Relaxed structures: Bi4Se3Te3

In Bi4Se3Te3, every Bi atom was replaced by Sc or Ga. Each began in the structure of Bi4Se3Te3, and the atoms and the lattice relaxed within its symmetry.

Bi4Se3Te3 (Pm), relaxed in PBEsol:
{"group": "Pm", "cell": {"a": 11.752, "b": 4.219, "c": 12.394, "beta": 90.88}, "sites": [["Bi", "1a", 0.1577, 0, 0.4888], ["Bi", "1a", 0.3515, 0, 0.9848], ["Bi", "1a", 0.526, 0, 0.6483], ["Bi", "1a", 0.9682, 0, 0.1609], ["Bi", "1b", 0.0519, 0.5, 0.839], ["Bi", "1b", 0.4526, 0.5, 0.3544], ["Bi", "1b", 0.6805, 0.5, 0.0164], ["Bi", "1b", 0.8075, 0.5, 0.5091], ["Se", "1a", 0.6197, 0, 0.4482], ["Se", "1b", 0.0402, 0.5, 0.3837], ["Se", "1b", 0.3556, 0.5, 0.5534], ["Se", "1b", 0.4659, 0.5, 0.8774], ["Se", "1b", 0.6816, 0.5, 0.7025], ["Se", "1b", 0.8146, 0.5, 0.2127], ["Te", "1a", 0.2186, 0, 0.7674], ["Te", "1a", 0.2869, 0, 0.2764], ["Te", "1a", 0.5626, 0, 0.1454], ["Te", "1a", 0.8719, 0, 0.9402], ["Te", "1a", 0.9336, 0, 0.6331], ["Te", "1b", 0.1528, 0.5, 0.0579]]}

Sc4Se3Te3 (Pm), relaxed in PBEsol:
{"group": "Pm", "cell": {"a": 10.89, "b": 3.84, "c": 11.001, "beta": 90.41}, "sites": [["Sc", "1a", 0.1912, 0, 0.4865], ["Sc", "1a", 0.3256, 0, 0.9879], ["Sc", "1a", 0.4925, 0, 0.3105], ["Sc", "1a", 0.9987, 0, 0.7833], ["Sc", "1b", 0.5102, 0.5, 0.6808], ["Sc", "1b", 0.6794, 0.5, 0.043], ["Sc", "1b", 0.8022, 0.5, 0.5259], ["Sc", "1b", 0.9983, 0.5, 0.1948], ["Se", "1a", 0.6226, 0, 0.5398], ["Se", "1b", 0.0523, 0.5, 0.6089], ["Se", "1b", 0.3745, 0.5, 0.4594], ["Se", "1b", 0.4449, 0.5, 0.1233], ["Se", "1b", 0.6787, 0.5, 0.2876], ["Se", "1b", 0.8126, 0.5, 0.7669], ["Te", "1a", 0.201, 0, 0.2248], ["Te", "1a", 0.3076, 0, 0.7236], ["Te", "1a", 0.567, 0, 0.8803], ["Te", "1a", 0.8753, 0, 0.0368], ["Te", "1a", 0.9394, 0, 0.3826], ["Te", "1b", 0.126, 0.5, 0.9533]]}
